Orthorhombic Ca2Zr2S3O3 from first principles

This crystal was built from CaTiO3 (I4/mcm) by replacing 50% of the O by S in an ordered pattern, then replacing Ti by Zr.

Method
PBEsol: plane-wave DFT (our DFT code), gave the structure
G0W0@r2SCAN: many-body GW (VASP), at the PBEsol geometry
PET-OMat-S: machine-learned potential, relaxed for itself

Computing times, on virtual CPUs of a shared Intel Xeon server
Method | k-points | One run
PBEsol (our DFT code) | 7×7×7 | 74 s on 1 CPU
r2SCAN (our DFT code) | 7×7×7 | 2.3 min on 1 CPU
G0W0@r2SCAN (VASP) | 3×3×3 | not given
evGW0@r2SCAN (VASP) | 3×3×3 | not given
PET-OMat-S | n/a | under 1 s on 1 CPU
One run is the wall time to compute the 10-atom cell from scratch, at fixed geometry with those k-points, plus any analysis of its bands, orbitals and charges, which differs between methods.

A machine-learned potential finds that this structure, once disturbed, distorts and gains at least 47 meV per atom. The G0W0@r2SCAN gap is rough, as its basis and k-mesh aren't fully converged. The formation energy's elemental references include the S8 molecule.

Structure
The crystal is orthorhombic (Fmm2). Its primitive cell in extended XYZ format, in Å:
10
Lattice="0 5.1104 -4.3626 0 5.1104 4.3626 3.9587 -5.1104 0" pbc="T T T"
S 0.802 5.11 -2.181
S 3.819 2.555 0
S 3.819 -2.555 0
O 1.976 0 -0.645
O 1.976 5.11 0.645
O 3.852 0 2.181
Ca 1.921 3.332 2.181
Ca 1.921 1.779 -2.181
Zr 3.812 0 0.166
Zr 3.812 0 4.197

Zr has 3 O at 2.01 to 2.18 and 3 S at 2.53 to 2.56 Å.

Properties
Property | Method and value
Band gap (eV) | PBEsol gives 1.30, G0W0@r2SCAN gives 2.82
Formation energy (eV/atom) | PBEsol gives −2.536
Volume per atom (Å³) | PBEsol gives 17.65, PET-OMat-S gives 18.26
Harmonic-mean electron mass (m_e) | PBEsol gives 0.452

In PBEsol the gap is nearly direct; the valence edge is mainly S p; the conduction edge is mainly Zr d. The self-consistent evGW0@r2SCAN in the program VASP gives a band gap of 2.98 eV.

Stability
At 0 K, PET-OMat-S finds it unstable, with imaginary vibration at the zone centre (down to 98i cm⁻¹).